Relaxed structures: GaBiTe2

In GaBiTe2, one Te atom in 14 was replaced by P or S. All runs used one cell of 28 atoms, in which the atoms and the lattice relaxed.

GaBiTe2 (R-3m), relaxed in r2SCAN:
{"group": "R-3m", "cell": {"a": 4.462, "c": 22.001}, "sites": [["Bi", "3a", 0, 0, 0], ["Ga", "3b", 0, 0, 0.5], ["Te", "6c", 0, 0, 0.2493]]}

GaBiTe2 (R-3m), relaxed in PBEsol:
{"group": "R-3m", "cell": {"a": 4.391, "c": 21.647}, "sites": [["Bi", "3a", 0, 0, 0], ["Ga", "3b", 0, 0, 0.5], ["Te", "6c", 0, 0, 0.2473]]}

GaBiTe2 (R-3m), relaxed in r2SCAN+rVV10+SOC:
{"group": "R-3m", "cell": {"a": 4.361, "c": 21.619}, "sites": [["Bi", "3a", 0, 0, 0], ["Ga", "3b", 0, 0, 0.5], ["Te", "6c", 0, 0, 0.2427]]}

GaBiTe2 (R-3m), relaxed in HSE06:
{"group": "R-3m", "cell": {"a": 4.447, "c": 21.757}, "sites": [["Bi", "3a", 0, 0, 0], ["Ga", "3b", 0, 0, 0.5], ["Te", "6c", 0, 0, 0.2491]]}

GaBiTe2 (R-3m), relaxed in HSE12+SOC:
{"group": "R-3m", "cell": {"a": 4.38, "c": 21.353}, "sites": [["Bi", "3a", 0, 0, 0], ["Ga", "3b", 0, 0, 0.5], ["Te", "6c", 0, 0, 0.2426]]}

P substituting for Te in GaBiTe2 (R-3m), 1 in 14, relaxed in r2SCAN:
{"group": "R3", "cell": {"a": 11.674, "c": 21.615}, "sites": [["Bi", "3a", 0, 0, 0.0021], ["Bi", "9b", 0.042, 0.2213, 0.6715], ["Bi", "9b", 0.144, 0.7195, 0.9995], ["Ga", "3a", 0, 0, 0.501], ["Ga", "9b", 0.0502, 0.2423, 0.1688], ["Ga", "9b", 0.1677, 0.7021, 0.4897], ["P", "3a", 0, 0, 0.7483], ["Te", "3a", 0, 0, 0.2479], ["Te", "9b", 0.0427, 0.2359, 0.9147], ["Te", "9b", 0.0493, 0.2384, 0.4199], ["Te", "9b", 0.1421, 0.7136, 0.7547], ["Te", "9b", 0.1449, 0.7147, 0.2481]]}

P substituting for Te in GaBiTe2 (R-3m), 1 in 14, relaxed in PBEsol:
{"group": "R3", "cell": {"a": 11.498, "c": 21.309}, "sites": [["Bi", "3a", 0, 0, 0.9983], ["Bi", "9b", 0.0524, 0.8104, 0.6673], ["Bi", "9b", 0.1545, 0.4463, 0.995], ["Ga", "3a", 0, 0, 0.4989], ["Ga", "9b", 0.0368, 0.8325, 0.1755], ["Ga", "9b", 0.1411, 0.4247, 0.4981], ["P", "3a", 0, 0, 0.2502], ["Te", "3a", 0, 0, 0.7539], ["Te", "9b", 0.0456, 0.8088, 0.4211], ["Te", "9b", 0.048, 0.8095, 0.911], ["Te", "9b", 0.1379, 0.43, 0.7529], ["Te", "9b", 0.145, 0.4286, 0.2454]]}

P substituting for Te in GaBiTe2 (R-3m), 1 in 14, relaxed in r2SCAN+rVV10+SOC:
{"group": "R3", "cell": {"a": 11.38, "c": 21.617}, "sites": [["Bi", "3a", 0, 0, 0.9976], ["Bi", "9b", 0.0516, 0.8099, 0.6669], ["Bi", "9b", 0.1524, 0.4446, 0.9957], ["Ga", "3a", 0, 0, 0.4977], ["Ga", "9b", 0.0369, 0.8335, 0.176], ["Ga", "9b", 0.1408, 0.4251, 0.4978], ["P", "3a", 0, 0, 0.244], ["Te", "3a", 0, 0, 0.7575], ["Te", "9b", 0.047, 0.8089, 0.4251], ["Te", "9b", 0.0497, 0.809, 0.9072], ["Te", "9b", 0.1394, 0.4316, 0.7575], ["Te", "9b", 0.1449, 0.4272, 0.2416]]}

P substituting for Te in GaBiTe2 (R-3m), 1 in 14, relaxed in HSE06:
{"group": "R3", "cell": {"a": 11.595, "c": 21.565}, "sites": [["Bi", "3a", 0, 0, 0.9997], ["Bi", "9b", 0.0406, 0.2189, 0.6729], ["Bi", "9b", 0.1425, 0.7177, 0.9993], ["Ga", "3a", 0, 0, 0.5017], ["Ga", "9b", 0.0498, 0.2418, 0.1686], ["Ga", "9b", 0.1628, 0.7042, 0.4931], ["P", "3a", 0, 0, 0.7474], ["Te", "3a", 0, 0, 0.2472], ["Te", "9b", 0.0431, 0.2372, 0.9144], ["Te", "9b", 0.0501, 0.2393, 0.4196], ["Te", "9b", 0.1406, 0.7119, 0.2469], ["Te", "9b", 0.1423, 0.7153, 0.7532]]}

S substituting for Te in GaBiTe2 (R-3m), 1 in 14, relaxed in r2SCAN (doubtful: the k-mesh, or the interpolation on it, may be too coarse):
{"group": "R3", "cell": {"a": 11.715, "c": 22.21}, "sites": [["Bi", "3a", 0, 0, 0.9951], ["Bi", "9b", 0.0494, 0.8103, 0.6662], ["Bi", "9b", 0.1439, 0.4323, 0.0026], ["Ga", "3a", 0, 0, 0.506], ["Ga", "9b", 0.0419, 0.8364, 0.1821], ["Ga", "9b", 0.1458, 0.4273, 0.5048], ["S", "3a", 0, 0, 0.2479], ["Te", "3a", 0, 0, 0.7452], ["Te", "9b", 0.0474, 0.8081, 0.414], ["Te", "9b", 0.0499, 0.8099, 0.9102], ["Te", "9b", 0.1389, 0.43, 0.7441], ["Te", "9b", 0.1425, 0.4263, 0.2447]]}

S substituting for Te in GaBiTe2 (R-3m), 1 in 14, relaxed in PBEsol:
{"group": "R3", "cell": {"a": 11.542, "c": 21.537}, "sites": [["Bi", "3a", 0, 0, 0.0035], ["Bi", "9b", 0.0434, 0.2309, 0.6652], ["Bi", "9b", 0.1426, 0.7159, 0.0003], ["Ga", "3a", 0, 0, 0.4966], ["Ga", "9b", 0.051, 0.2389, 0.1649], ["Ga", "9b", 0.1671, 0.7079, 0.488], ["S", "3a", 0, 0, 0.7517], ["Te", "3a", 0, 0, 0.2507], ["Te", "9b", 0.0418, 0.2375, 0.9185], ["Te", "9b", 0.0496, 0.2401, 0.4232], ["Te", "9b", 0.14, 0.712, 0.2482], ["Te", "9b", 0.1438, 0.7171, 0.7576]]}

S substituting for Te in GaBiTe2 (R-3m), 1 in 14, relaxed in r2SCAN+rVV10+SOC:
{"group": "R3", "cell": {"a": 11.453, "c": 21.645}, "sites": [["Bi", "3a", 0, 0, 0.9953], ["Bi", "9b", 0.0487, 0.8091, 0.6665], ["Bi", "9b", 0.1461, 0.4348, 0.0031], ["Ga", "3a", 0, 0, 0.5016], ["Ga", "9b", 0.0425, 0.8331, 0.1741], ["Ga", "9b", 0.1442, 0.4276, 0.5001], ["S", "3a", 0, 0, 0.2348], ["Te", "3a", 0, 0, 0.7555], ["Te", "9b", 0.0474, 0.8074, 0.4245], ["Te", "9b", 0.0526, 0.8106, 0.907], ["Te", "9b", 0.1392, 0.4296, 0.7539], ["Te", "9b", 0.1413, 0.4246, 0.2417]]}

S substituting for Te in GaBiTe2 (R-3m), 1 in 14, relaxed in HSE06:
{"group": "R3", "cell": {"a": 11.696, "c": 21.728}, "sites": [["Bi", "3a", 0, 0, 0.9959], ["Bi", "9b", 0.0481, 0.8095, 0.6654], ["Bi", "9b", 0.1445, 0.433, 0.0014], ["Ga", "3a", 0, 0, 0.5002], ["Ga", "9b", 0.0416, 0.8338, 0.1782], ["Ga", "9b", 0.1442, 0.4284, 0.4999], ["S", "3a", 0, 0, 0.2501], ["Te", "3a", 0, 0, 0.7487], ["Te", "9b", 0.0469, 0.8074, 0.4169], ["Te", "9b", 0.0491, 0.81, 0.9129], ["Te", "9b", 0.1366, 0.4283, 0.747], ["Te", "9b", 0.1434, 0.4272, 0.2466]]}

S substituting for Te in GaBiTe2 (R-3m), 1 in 14, relaxed in HSE12+SOC:
{"group": "R3", "cell": {"a": 11.529, "c": 21.341}, "sites": [["Bi", "3a", 0, 0, 0.0055], ["Bi", "9b", 0.0465, 0.2353, 0.6642], ["Bi", "9b", 0.142, 0.7134, 0.0012], ["Ga", "3a", 0, 0, 0.5018], ["Ga", "9b", 0.0469, 0.2381, 0.1681], ["Ga", "9b", 0.1666, 0.7093, 0.493], ["S", "3a", 0, 0, 0.7621], ["Te", "3a", 0, 0, 0.2436], ["Te", "9b", 0.0434, 0.2371, 0.9121], ["Te", "9b", 0.0497, 0.2414, 0.424], ["Te", "9b", 0.1419, 0.7153, 0.2418], ["Te", "9b", 0.1426, 0.7179, 0.758]]}
